Relaxed structures: AgAl

In AgAl, every Ag atom was replaced by Cu, Ru or Rh. Each began in the structure of AgAl, and the atoms and the lattice relaxed within its symmetry.

AgAl (P42/mmc), relaxed in r2SCAN (our DFT code):
{"group": "P4_2/mmc", "cell": {"a": 5.844, "c": 3.843}, "sites": [["Ag", "4j", 0, 0.2581, 0.5], ["Al", "4m", 0.2494, 0.5, 0]]}

AgAl (P42/mmc), relaxed in PBEsol (our DFT code):
{"group": "P4_2/mmc", "cell": {"a": 5.82, "c": 3.82}, "sites": [["Ag", "4j", 0, 0.2576, 0.5], ["Al", "4m", 0.2475, 0.5, 0]]}

AgAl (P42/mmc), relaxed in optPBE-vdW (VASP):
{"group": "P4_2/mmc", "cell": {"a": 5.936, "c": 3.903}, "sites": [["Ag", "4j", 0, 0.2583, 0.5], ["Al", "4m", 0.2499, 0.5, 0]]}

AgAl (P42/mmc), relaxed in LDA (Quantum ESPRESSO):
{"group": "P4_2/mmc", "cell": {"a": 5.761, "c": 3.781}, "sites": [["Ag", "4j", 0, 0.2575, 0.5], ["Al", "4m", 0.247, 0.5, 0]]}

AgAl (P42/mmc), relaxed in TPSS (VASP):
{"group": "P4_2/mmc", "cell": {"a": 5.85, "c": 3.84}, "sites": [["Ag", "4j", 0, 0.2573, 0.5], ["Al", "4m", 0.2488, 0.5, 0]]}

AgAl (P42/mmc), relaxed in HSE06 (our DFT code):
{"group": "P4_2/mmc", "cell": {"a": 5.912, "c": 3.84}, "sites": [["Ag", "4j", 0, 0.2589, 0.5], ["Al", "4m", 0.2513, 0.5, 0]]}

AgAl (P42/mmc), relaxed in AM05 (SIESTA):
{"group": "P4_2/mmc", "cell": {"a": 5.81, "c": 3.806}, "sites": [["Ag", "4j", 0, 0.2567, 0.5], ["Al", "4m", 0.248, 0.5, 0]]}

CuAl (P42/mmc), relaxed in r2SCAN (our DFT code):
{"group": "P4_2/mmc", "cell": {"a": 5.43, "c": 3.589}, "sites": [["Al", "4m", 0.2386, 0.5, 0], ["Cu", "4j", 0, 0.2479, 0.5]]}

CuAl (P42/mmc), relaxed in PBEsol (our DFT code):
{"group": "P4_2/mmc", "cell": {"a": 5.424, "c": 3.588}, "sites": [["Al", "4m", 0.2381, 0.5, 0], ["Cu", "4j", 0, 0.2471, 0.5]]}

CuAl (P42/mmc), relaxed in optPBE-vdW (VASP):
{"group": "P4_2/mmc", "cell": {"a": 5.515, "c": 3.655}, "sites": [["Al", "4m", 0.2389, 0.5, 0], ["Cu", "4j", 0, 0.2486, 0.5]]}

CuAl (P42/mmc), relaxed in LDA (Quantum ESPRESSO):
{"group": "P4_2/mmc", "cell": {"a": 5.358, "c": 3.546}, "sites": [["Al", "4m", 0.2379, 0.5, 0], ["Cu", "4j", 0, 0.2469, 0.5]]}

CuAl (P42/mmc), relaxed in TPSS (VASP):
{"group": "P4_2/mmc", "cell": {"a": 5.447, "c": 3.603}, "sites": [["Al", "4m", 0.2387, 0.5, 0], ["Cu", "4j", 0, 0.2466, 0.5]]}

CuAl (P42/mmc), relaxed in HSE06 (our DFT code):
{"group": "P4_2/mmc", "cell": {"a": 5.596, "c": 3.488}, "sites": [["Al", "4m", 0.2376, 0.5, 0], ["Cu", "4j", 0, 0.2479, 0.5]]}

CuAl (P42/mmc), relaxed in AM05 (SIESTA):
{"group": "P4_2/mmc", "cell": {"a": 5.4, "c": 3.579}, "sites": [["Al", "4m", 0.2383, 0.5, 0], ["Cu", "4j", 0, 0.2453, 0.5]]}

RuAl (P42/mmc), relaxed in r2SCAN (our DFT code):
{"group": "P4_2/mmc", "cell": {"a": 5.397, "c": 3.84}, "sites": [["Al", "4m", 0.239, 0.5, 0], ["Ru", "4j", 0, 0.2449, 0.5]]}

RuAl (P42/mmc), relaxed in PBEsol (our DFT code):
{"group": "P4_2/mmc", "cell": {"a": 5.385, "c": 3.83}, "sites": [["Al", "4m", 0.2386, 0.5, 0], ["Ru", "4j", 0, 0.2442, 0.5]]}

RuAl (P42/mmc), relaxed in optPBE-vdW (VASP):
{"group": "P4_2/mmc", "cell": {"a": 5.443, "c": 3.882}, "sites": [["Al", "4m", 0.2394, 0.5, 0], ["Ru", "4j", 0, 0.2457, 0.5]]}

RuAl (P42/mmc), relaxed in LDA (Quantum ESPRESSO):
{"group": "P4_2/mmc", "cell": {"a": 5.344, "c": 3.804}, "sites": [["Al", "4m", 0.2387, 0.5, 0], ["Ru", "4j", 0, 0.2444, 0.5]]}

RuAl (P42/mmc), relaxed in TPSS (VASP):
{"group": "P4_2/mmc", "cell": {"a": 5.407, "c": 3.854}, "sites": [["Al", "4m", 0.2394, 0.5, 0], ["Ru", "4j", 0, 0.2454, 0.5]]}

RuAl (P42/mmc), relaxed in HSE06 (our DFT code):
{"group": "P4_2/mmc", "cell": {"a": 5.354, "c": 3.869}, "sites": [["Al", "4m", 0.2376, 0.5, 0], ["Ru", "4j", 0, 0.2436, 0.5]]}

RuAl (P42/mmc), relaxed in AM05 (SIESTA):
{"group": "P4_2/mmc", "cell": {"a": 5.388, "c": 3.835}, "sites": [["Al", "4m", 0.2397, 0.5, 0], ["Ru", "4j", 0, 0.2443, 0.5]]}

RhAl (P42/mmc), unstable to distortion according to a learned potential, relaxed in r2SCAN (our DFT code):
{"group": "P4_2/mmc", "cell": {"a": 5.515, "c": 3.686}, "sites": [["Al", "4m", 0.2325, 0.5, 0], ["Rh", "4j", 0, 0.2483, 0.5]]}

RhAl (P42/mmc), unstable to distortion according to a learned potential, relaxed in PBEsol (our DFT code):
{"group": "P4_2/mmc", "cell": {"a": 5.493, "c": 3.689}, "sites": [["Al", "4m", 0.2325, 0.5, 0], ["Rh", "4j", 0, 0.2476, 0.5]]}

RhAl (P42/mmc), unstable to distortion according to a learned potential, relaxed in optPBE-vdW (VASP):
{"group": "P4_2/mmc", "cell": {"a": 5.56, "c": 3.739}, "sites": [["Al", "4m", 0.2332, 0.5, 0], ["Rh", "4j", 0, 0.2492, 0.5]]}

RhAl (P42/mmc), unstable to distortion according to a learned potential, relaxed in LDA (Quantum ESPRESSO):
{"group": "P4_2/mmc", "cell": {"a": 5.45, "c": 3.667}, "sites": [["Al", "4m", 0.2326, 0.5, 0], ["Rh", "4j", 0, 0.2478, 0.5]]}

RhAl (P42/mmc), unstable to distortion according to a learned potential, relaxed in TPSS (VASP):
{"group": "P4_2/mmc", "cell": {"a": 5.512, "c": 3.719}, "sites": [["Al", "4m", 0.2339, 0.5, 0], ["Rh", "4j", 0, 0.2479, 0.5]]}

RhAl (P42/mmc), unstable to distortion according to a learned potential, relaxed in HSE06 (our DFT code):
{"group": "P4_2/mmc", "cell": {"a": 5.505, "c": 3.673}, "sites": [["Al", "4m", 0.2319, 0.5, 0], ["Rh", "4j", 0, 0.2474, 0.5]]}

RhAl (P42/mmc), unstable to distortion according to a learned potential, relaxed in AM05 (SIESTA):
{"group": "P4_2/mmc", "cell": {"a": 5.481, "c": 3.704}, "sites": [["Al", "4m", 0.2344, 0.5, 0], ["Rh", "4j", 0, 0.2476, 0.5]]}

CuAl (P42/mmc), held on the lattice of AgAl, relaxed in r2SCAN (our DFT code):
{"group": "P4_2/mmc", "cell": {"a": 5.844, "c": 3.844}, "sites": [["Al", "4m", 0.2351, 0.5, 0], ["Cu", "4j", 0, 0.2499, 0.5]]}

CuAl (P42/mmc), held on the lattice of AgAl, relaxed in PBEsol (our DFT code):
{"group": "P4_2/mmc", "cell": {"a": 5.82, "c": 3.82}, "sites": [["Al", "4m", 0.234, 0.5, 0], ["Cu", "4j", 0, 0.245, 0.5]]}

CuAl (P42/mmc), held on the lattice of AgAl, relaxed in optPBE-vdW (VASP):
{"group": "P4_2/mmc", "cell": {"a": 5.935, "c": 3.903}, "sites": [["Al", "4m", 0.235, 0.5, 0], ["Cu", "4j", 0, 0.2493, 0.5]]}

CuAl (P42/mmc), held on the lattice of AgAl, relaxed in LDA (Quantum ESPRESSO):
{"group": "P4_2/mmc", "cell": {"a": 5.76, "c": 3.782}, "sites": [["Al", "4m", 0.2331, 0.5, 0], ["Cu", "4j", 0, 0.2424, 0.5]]}

CuAl (P42/mmc), held on the lattice of AgAl, relaxed in TPSS (VASP):
{"group": "P4_2/mmc", "cell": {"a": 5.85, "c": 3.84}, "sites": [["Al", "4m", 0.2355, 0.5, 0], ["Cu", "4j", 0, 0.2452, 0.5]]}

CuAl (P42/mmc), held on the lattice of AgAl, relaxed in HSE06 (our DFT code):
{"group": "P4_2/mmc", "cell": {"a": 5.911, "c": 3.842}, "sites": [["Al", "4m", 0.2374, 0.5, 0], ["Cu", "4j", 0, 0.2511, 0.5]]}

CuAl (P42/mmc), held on the lattice of AgAl, relaxed in AM05 (SIESTA):
{"group": "P4_2/mmc", "cell": {"a": 5.81, "c": 3.805}, "sites": [["Al", "4m", 0.2343, 0.5, 0], ["Cu", "4j", 0, 0.2418, 0.5]]}
